AlB3N2P2 (R3m)

AlB3N2P2 was modelled from GaB3N2As2 (R3m; itself made from BN by substitution) by replacing Ga by Al, then replacing As by P.

How was it computed?
The geometry is from PBEsol (Quantum ESPRESSO, 40 Ry cutoff) under symmetry constraints. Values from the machine-learned potential MACE-MPA-0 follow a separate relaxation.

Computing times, on virtual CPUs of a shared server
Method | k-points | One run
PBEsol (Quantum ESPRESSO) | 14×14×14 | 2.2 min on 8 CPUs
MACE-MPA-0 | n/a | under 1 s on 1 CPU
One run is the wall time to compute the 8-atom cell from scratch, at fixed geometry with those k-points, plus any analysis of its bands, orbitals and charges, which differs between methods.

A machine-learned potential finds that this structure, once disturbed, distorts and gains at least 91 meV per atom. The formation energy's elemental references include orthorhombic P.

What does the calculation predict?
Property | Method and value
Band gap (eV) | PBEsol gives 0.62
Formation energy (eV/atom) | PBEsol gives −0.582, MACE-MPA-0 gives −0.509
Volume per atom (Å³) | PBEsol gives 9.94, MACE-MPA-0 gives 9.87
Bulk modulus (GPa) | MACE-MPA-0 gives 178

In PBEsol the gap is indirect; the valence edge is mainly B p and P p. Local-orbital BLYP in the program SIESTA disagrees on the band gap, giving 1.11 eV. The tight-binding model GFN1-xTB disagrees on the band gap, giving 0.13 eV.

What is known of its stability?
At 0 K, MACE-MPA-0 finds it unstable, with imaginary vibration in a supercell of 32 atoms (down to 104i cm⁻¹).

Where are the atoms?
The crystal is trigonal (R3m). Its primitive cell in JSON:
{"lattice_angstrom": [[1.5219, 2.636, 0.0], [-1.5219, 2.636, 0.0], [0.0, -1.7573, 9.9116]], "species": ["B", "B", "B", "N", "N", "Al", "P", "P"], "fractional": [[0.0002, 0.0002, 0.0007], [0.245, 0.245, 0.7349], [0.7574, 0.7574, 0.2723], [0.5624, 0.5624, 0.6872], [0.8106, 0.8106, 0.4318], [0.4983, 0.4983, 0.495], [0.3104, 0.3104, 0.9313], [0.0656, 0.0656, 0.1967]]}